Computed properties of TaMn4Zn (F-43m)

The starting structure is a calculated one from the Alexandria database (agm002345353).

Method
The geometry is from r2SCAN (our DFT code, 500 eV cutoff) under symmetry constraints. Values from PBEsol (our DFT code), the machine-learned potential MACE-MPA-0 and r2SCAN+rVV10 (our DFT code) follow a separate relaxation.

Computing times, on virtual CPUs of a shared AMD EPYC server
Method | k-points | One run
r2SCAN (our DFT code) | 10×10×10 | 63 s on 1 CPU
r2SCAN (GPAW) | 10×10×10 | not given
PBEsol (our DFT code) | 10×10×10 | 44 s on 1 CPU
OFR2 (VASP) | 10×10×10 | not given
r2SCAN+rVV10 (our DFT code) | 10×10×10 | 66 s on 1 CPU
HSE06 (our DFT code) | 10×10×10 | 81 s on 16 CPUs
HSEsol (our DFT code) | 10×10×10 | 69 s on 16 CPUs
MACE-MPA-0 | n/a | under 1 s on 1 CPU
PBEsol+DMFT (w2dynamics) | 8×8×8 | not given
One run is the wall time to compute the 6-atom cell from scratch, at fixed geometry with those k-points, plus any analysis of its bands, orbitals and charges, which differs between methods. DMFT's k-points and times are for primitive cells, which can have fewer atoms, and one run covers its bands and all the iterations of its loop.

r2SCAN tends to overstate a metal's moments. The formation energy's elemental references include antiferromagnetic fcc Mn. The density of states is a broadened average over interpolated bands, and can be 20% or more from the value at the Fermi level itself. The spins were started parallel, and another order may lie lower.

Structure
The crystal is cubic (F-43m). Its primitive cell in extended XYZ format, in Å:
6
Lattice="0 3.3424 3.3424 3.3424 0 3.3424 3.3424 3.3424 0" pbc="T T T"
Mn 4.169 2.516 4.169
Mn 4.169 4.169 2.516
Mn 2.516 2.516 2.516
Mn 2.516 4.169 4.169
Zn 5.014 5.014 5.014
Ta 0 0 0

Properties
Property | r2SCAN | PBEsol | MACE-MPA-0 | r2SCAN+rVV10
Formation energy (eV/atom) | 0.178 | −0.096 | −0.100 | 0.129
Bulk modulus (GPa) | n/a | 239 | 189 | n/a
Density of states within 0.4 eV of E_F (states/eV per atom) | 1.02 | 1.25 | n/a | 1.00
Shear modulus (GPa) | n/a | 83 | 74 | n/a

The hybrid HSEsol in our DFT code disagrees on the density of states within 0.4 eV of E_F, giving 0.33 states/eV per atom. The hybrid HSE06 in our DFT code disagrees on the density of states within 0.4 eV of E_F, giving 0.36 states/eV per atom.

Stability
At 0 K, PBEsol finds no imaginary vibration at the zone centre. In r2SCAN it is unstable against its elements.